Relaxed structures: CeFeC2

In CeFeC2, every Ce atom was replaced by Y, La, Pr or Nd. Each began in the structure of CeFeC2, and the atoms and the lattice relaxed within its symmetry.

CeFeC2 (Cc), relaxed in r2SCAN (our DFT code):
{"group": "Cc", "cell": {"a": 5.277, "b": 5.282, "c": 7.329, "beta": 100.64}, "sites": [["C", "4a", 0.0164, 0.4245, 0.5711], ["C", "4a", 0.1735, 0.3181, 0.727], ["Ce", "4a", 0.0018, 0.067, 0.0015], ["Fe", "4a", 0.4434, 0.0716, 0.8056]]}

CeFeC2 (Cc), relaxed in PBEsol (VASP):
{"group": "Cc", "cell": {"a": 5.228, "b": 5.232, "c": 7.299, "beta": 100.43}, "sites": [["C", "4a", 0.0168, 0.4252, 0.5703], ["C", "4a", 0.1752, 0.3154, 0.727], ["Ce", "4a", 0.0003, 0.0669, 0.0022], ["Fe", "4a", 0.4428, 0.0679, 0.8058]]}

CeFeC2 (Cc), relaxed in LDA (our DFT code):
{"group": "Cc", "cell": {"a": 5.194, "b": 5.197, "c": 7.234, "beta": 100.45}, "sites": [["C", "4a", 0.0167, 0.4253, 0.5702], ["C", "4a", 0.1752, 0.3155, 0.7272], ["Ce", "4a", 0.0002, 0.067, 0.0024], ["Fe", "4a", 0.4431, 0.0677, 0.8055]]}

YFeC2 (Cc), relaxed in LDA (our DFT code):
{"group": "Cc", "cell": {"a": 5.092, "b": 5.101, "c": 7.176, "beta": 100.24}, "sites": [["C", "4a", 0.0157, 0.4288, 0.5677], ["C", "4a", 0.176, 0.3126, 0.7272], ["Fe", "4a", 0.4451, 0.0658, 0.8051], ["Y", "4a", 0.4983, 0.4331, 0.5054]]}

LaFeC2 (Cc), spin-polarized, relaxed in LDA (our DFT code) (doubtful):
{"group": "Cc", "cell": {"a": 5.378, "b": 5.384, "c": 7.27, "beta": 102.4}, "sites": [["C", "4a", 0.0183, 0.4255, 0.5699], ["C", "4a", 0.1734, 0.3164, 0.7283], ["Fe", "4a", 0.4445, 0.0682, 0.8026], ["La", "4a", 0.4989, 0.4243, 0.5045]]}

LaFeC2 (Cc), held on the lattice of CeFeC2, spin-polarized, relaxed in r2SCAN (our DFT code):
{"group": "Cc", "cell": {"a": 5.277, "b": 5.282, "c": 7.33, "beta": 100.63}, "sites": [["C", "4a", 0.0192, 0.4236, 0.5703], ["C", "4a", 0.1703, 0.3157, 0.7262], ["Fe", "4a", 0.4492, 0.0657, 0.8044], ["La", "4a", 0.4963, 0.4253, 0.5044]]}

LaFeC2 (Cc), held on the lattice of CeFeC2, spin-polarized, relaxed in PBEsol (VASP):
{"group": "Cc", "cell": {"a": 5.228, "b": 5.232, "c": 7.3, "beta": 100.43}, "sites": [["C", "4a", 0.0169, 0.4251, 0.5702], ["C", "4a", 0.1732, 0.3163, 0.7269], ["Fe", "4a", 0.4456, 0.0698, 0.805], ["La", "4a", 0.4994, 0.4277, 0.5031]]}

LaFeC2 (Cc), held on the lattice of CeFeC2, spin-polarized, relaxed in LDA (our DFT code) (doubtful):
{"group": "Cc", "cell": {"a": 5.194, "b": 5.197, "c": 7.234, "beta": 100.44}, "sites": [["C", "4a", 0.016, 0.4258, 0.57], ["C", "4a", 0.1739, 0.3168, 0.7275], ["Fe", "4a", 0.4455, 0.0697, 0.8039], ["La", "4a", 0.4997, 0.4275, 0.5039]]}
